Relaxed structures: Li3PSSe3

In Li3PSSe3, a fraction x of the P atoms was replaced by As. Every composition used one cell of 16 atoms with 2 of these sites, and the atoms and the lattice relaxed.

Li3PSSe3 (Cm), relaxed in HSE06 (VASP):
{"group": "Cm", "cell": {"a": 8.217, "b": 8.236, "c": 6.578, "beta": 127.62}, "sites": [["Li", "2a", 0.4959, 0.5, 0], ["Li", "4b", 0.4826, 0.2378, 0.4776], ["P", "2a", 0.4777, 0, 0.9936], ["S", "2a", 0.381, 0, 0.2153], ["Se", "2a", 0.317, 0.5, 0.2433], ["Se", "4b", 0.3643, 0.2183, 0.7489]]}

Li3PSSe3 (Cm), relaxed in r2SCAN (VASP):
{"group": "Cm", "cell": {"a": 8.233, "b": 8.252, "c": 6.568, "beta": 128.06}, "sites": [["Li", "2a", 0.4922, 0.5, 0.0042], ["Li", "4b", 0.4827, 0.2371, 0.4761], ["P", "2a", 0.4776, 0, 0.9929], ["S", "2a", 0.3802, 0, 0.214], ["Se", "2a", 0.3197, 0.5, 0.2478], ["Se", "4b", 0.3652, 0.219, 0.7469]]}

Li6AsPS2Se6 (Cm), relaxed in PBEsol (VASP):
{"group": "Cm", "cell": {"a": 10.219, "b": 8.324, "c": 8.278, "beta": 90.87}, "sites": [["As", "2a", 0.0063, 0, 0.4796], ["Li", "2a", 0.4959, 0.5, 0.9885], ["Li", "2a", 0.4993, 0, 0.4903], ["Li", "4b", 0.262, 0.2639, 0.242], ["Li", "4b", 0.2629, 0.2342, 0.7518], ["P", "2a", 0.0023, 0.5, 0.9808], ["S", "2a", 0.3876, 0.5, 0.257], ["S", "2a", 0.3927, 0, 0.771], ["Se", "2a", 0.3644, 0.5, 0.7005], ["Se", "2a", 0.3715, 0, 0.1937], ["Se", "4b", 0.1255, 0.2806, 0.9932], ["Se", "4b", 0.137, 0.2305, 0.4954]]}

Li6AsPS2Se6 (Cm), relaxed in r2SCAN (VASP):
{"group": "Cm", "cell": {"a": 10.512, "b": 8.271, "c": 8.261, "beta": 90.72}, "sites": [["As", "2a", 0.0053, 0, 0.4822], ["Li", "2a", 0.4982, 0.5, 0.9955], ["Li", "2a", 0.4989, 0, 0.4955], ["Li", "4b", 0.2598, 0.2615, 0.2378], ["Li", "4b", 0.2623, 0.2357, 0.7468], ["P", "2a", 0.0028, 0.5, 0.9816], ["S", "2a", 0.3868, 0.5, 0.2633], ["S", "2a", 0.3929, 0, 0.7749], ["Se", "2a", 0.3731, 0.5, 0.707], ["Se", "2a", 0.3785, 0, 0.1966], ["Se", "4b", 0.1237, 0.2812, 0.9892], ["Se", "4b", 0.1334, 0.2293, 0.4911]]}

Li3AsSSe3 (Cm), relaxed in HSE06 (VASP):
{"group": "Cm", "cell": {"a": 8.27, "b": 8.296, "c": 6.715, "beta": 127.15}, "sites": [["As", "2a", 0.4777, 0, 0.9916], ["Li", "2a", 0.4966, 0.5, 0.0015], ["Li", "4b", 0.4819, 0.2367, 0.4774], ["S", "2a", 0.3753, 0, 0.2237], ["Se", "2a", 0.3304, 0.5, 0.2509], ["Se", "4b", 0.3609, 0.2282, 0.7414]]}
